Trigonal GaTaCGe from first principles

This crystal was derived from GaVCGe (P3m1; itself made from SiC by substitution) by replacing V by Ta.

How was it computed?
The geometry is from PBE (GPAW, 500 eV cutoff) under symmetry constraints. Values from the machine-learned potential MACE-MPA-0 follow a separate relaxation.

Computing times, on virtual CPUs of a shared server
Method | k-points | One run
PBE (GPAW) | 12×12×3 | 81 s on 4 CPUs
r2SCAN (VASP) | 12×12×3 | not given
MACE-MPA-0 | n/a | under 1 s on 1 CPU
One run is the wall time to compute the 8-atom cell from scratch, at fixed geometry with those k-points, plus any analysis of its bands, orbitals and charges, which differs between methods.

A machine-learned potential finds that this structure, once disturbed, distorts and gains at least 20 meV per atom. The density of states is a broadened average over interpolated bands, and can be 20% or more from the value at the Fermi level itself. The formation energy's elemental references include diamond-cubic C.

Where are the atoms?
data_GaTaCGe
_symmetry_space_group_name_H-M 'P3m1'
_symmetry_Int_Tables_number 156
_cell_length_a 3.348
_cell_length_b 3.348
_cell_length_c 14.421
_cell_angle_alpha 90
_cell_angle_beta 90
_cell_angle_gamma 120
loop_
_atom_site_label
_atom_site_fract_x
_atom_site_fract_y
_atom_site_fract_z
C1 0 0 0.7194
C2 0.3333 0.6667 0.5291
Ta1 0 0 0.8614
Ta2 0.3333 0.6667 0.6724
Ga1 0.6667 0.3333 0.4952
Ga2 0.3333 0.6667 0.174
Ge1 0.6667 0.3333 0.2991
Ge2 0.3333 0.6667 0.0015

What does the calculation predict?
Formation energy (eV/atom): PBE gives 0.265, MACE-MPA-0 gives 0.202
Volume per atom (Å³): PBE gives 17.50, MACE-MPA-0 gives 16.83
Bulk modulus (GPa): MACE-MPA-0 gives 86
Density of states at E_F (states/eV per atom): PBE gives 0.42

It has no band gap in PBE.

What is known of its stability?
At 0 K, MACE-MPA-0 finds it unstable, with imaginary vibration in a supercell of 32 atoms (down to 59i cm⁻¹). In PBE it is unstable against its elements.